Relaxed structures: Pt4GeSi3

A uniaxial stress strained Pt4GeSi3 along [010]. Positive strain is tensile. Indices refer to the conventional cell of the ordered crystal (Pm). The atoms and the rest of the lattice relaxed, so that the only stress is the imposed one.

Pt4GeSi3 (Pm), -1.6% uniaxial strain along [010], relaxed in PBE (VASP):
{"group": "Pm", "cell": {"a": 5.749, "b": 3.59, "c": 6.084, "beta": 90.18}, "sites": [["Ge", "1b", 0.8172, 0.5, 0.4159], ["Pt", "1a", 0.0034, 0, 0.1813], ["Pt", "1a", 0.4875, 0, 0.3048], ["Pt", "1b", 0.0089, 0.5, 0.8057], ["Pt", "1b", 0.5015, 0.5, 0.7064], ["Si", "1a", 0.1815, 0, 0.5819], ["Si", "1a", 0.682, 0, 0.9224], ["Si", "1b", 0.3179, 0.5, 0.0816]]}

Pt4GeSi3 (Pm), -0.8% uniaxial strain along [010], relaxed in PBE (VASP):
{"group": "Pm", "cell": {"a": 5.73, "b": 3.619, "c": 6.067, "beta": 90.19}, "sites": [["Ge", "1b", 0.8176, 0.5, 0.4145], ["Pt", "1a", 0.0029, 0, 0.1812], ["Pt", "1a", 0.4877, 0, 0.3051], ["Pt", "1b", 0.009, 0.5, 0.8059], ["Pt", "1b", 0.5018, 0.5, 0.7062], ["Si", "1a", 0.1814, 0, 0.5832], ["Si", "1a", 0.6815, 0, 0.921], ["Si", "1b", 0.3181, 0.5, 0.0829]]}

Pt4GeSi3 (Pm), +0.8% uniaxial strain along [010], relaxed in PBE (VASP):
{"group": "Pm", "cell": {"a": 5.695, "b": 3.678, "c": 6.03, "beta": 90.2}, "sites": [["Ge", "1b", 0.8183, 0.5, 0.4117], ["Pt", "1a", 0.0019, 0, 0.1809], ["Pt", "1a", 0.488, 0, 0.3055], ["Pt", "1b", 0.0092, 0.5, 0.8063], ["Pt", "1b", 0.5024, 0.5, 0.706], ["Si", "1a", 0.181, 0, 0.5858], ["Si", "1a", 0.6806, 0, 0.9181], ["Si", "1b", 0.3186, 0.5, 0.0857]]}

Pt4GeSi3 (Pm), +1.6% uniaxial strain along [010], relaxed in PBE (VASP):
{"group": "Pm", "cell": {"a": 5.678, "b": 3.707, "c": 6.012, "beta": 90.21}, "sites": [["Ge", "1b", 0.8186, 0.5, 0.4103], ["Pt", "1a", 0.0014, 0, 0.1807], ["Pt", "1a", 0.488, 0, 0.3058], ["Pt", "1b", 0.0094, 0.5, 0.8064], ["Pt", "1b", 0.5027, 0.5, 0.7059], ["Si", "1a", 0.1809, 0, 0.5872], ["Si", "1a", 0.6802, 0, 0.9166], ["Si", "1b", 0.3188, 0.5, 0.0871]]}

Pt4GeSi3 (Pm), +1.6% uniaxial strain along [010], other dimensions held, relaxed in PBE (VASP):
{"group": "Pm", "cell": {"a": 5.712, "b": 3.707, "c": 6.048, "beta": 90.2}, "sites": [["Ge", "1b", 0.8177, 0.5, 0.4109], ["Pt", "1a", 0.0002, 0, 0.1807], ["Pt", "1a", 0.4863, 0, 0.3051], ["Pt", "1b", 0.0112, 0.5, 0.8055], ["Pt", "1b", 0.5043, 0.5, 0.7073], ["Si", "1a", 0.1815, 0, 0.5864], ["Si", "1a", 0.6809, 0, 0.9176], ["Si", "1b", 0.3178, 0.5, 0.0864]]}
